Computed properties of MgZnCo2F10 (C2)

MgZnCo2F10 was derived from MgVF5 (C2/c) by replacing 50% of the Mg by Zn in an ordered pattern, then replacing V by Co.

How was it computed?
The geometry is from r2SCAN (VASP, 520 eV cutoff) under symmetry constraints. Single-point runs followed with the hybrid PBE0 (Quantum ESPRESSO). Values from PBEsol (VASP) follow a separate relaxation.

Computing times, on virtual CPUs of a shared Intel Xeon server
Method | k-points | One run
r2SCAN (VASP) | 5×5×4 | not given
r2SCAN (GPAW) | 5×5×4 | 13 min on 8 CPUs
PBEsol (VASP) | 5×5×4 | not given
LAK (VASP) | 5×5×4 | not given
PBE0 (Quantum ESPRESSO) | 3×3×2 | not given
One run is the wall time to compute the 14-atom cell from scratch, at fixed geometry with those k-points, plus any analysis of its bands, orbitals and charges, which differs between methods.

The spins were started parallel, and another order may lie lower.

What does the calculation predict?
Method | Band gap (eV) | Formation energy (eV/atom) | Spin moment per atom (μB) | Volume per atom (Å³)
r2SCAN | 1.22 | −2.582 | 0.57 | 11.95
PBE0 | 4.28 | n/a | 0.57 | n/a
PBEsol | 0.23 | −2.188 | 0.57 | 12.07

In r2SCAN the valence edge is mainly Co d; the conduction edge is mainly Co d.

What is known of its stability?
At 0 K, the machine-learned potential SevenNet-0 finds it unstable against strain.

Where are the atoms?
The crystal is monoclinic (C2). Its primitive cell in extended XYZ format, in Å:
14
Lattice="4.1958 -3.0508 0.0218 4.1958 3.0508 0.0218 -3.2322 0 6.5206" pbc="T T T"
F 3.388 -2.29 1.652
F 1.772 2.284 4.912
F 1.6 -0.239 0.872
F 5.175 -0.239 2.432
F 2.941 1.182 2.971
F 3.834 1.182 0.333
F 2.229 -1.167 3.523
F 1.314 -1.167 6.301
F -0.058 0.246 4.149
F 3.601 0.246 5.675
Zn 1.772 0.193 4.912
Mg 3.388 -0.209 1.652
Co 2.571 3.039 3.269
Co 4.205 3.039 0.035

Mg has 7 F at 1.95 to 2.40 Å; Zn has 7 F at 1.98 to 2.47 Å; Co has 6 F at 1.82 to 1.98 Å.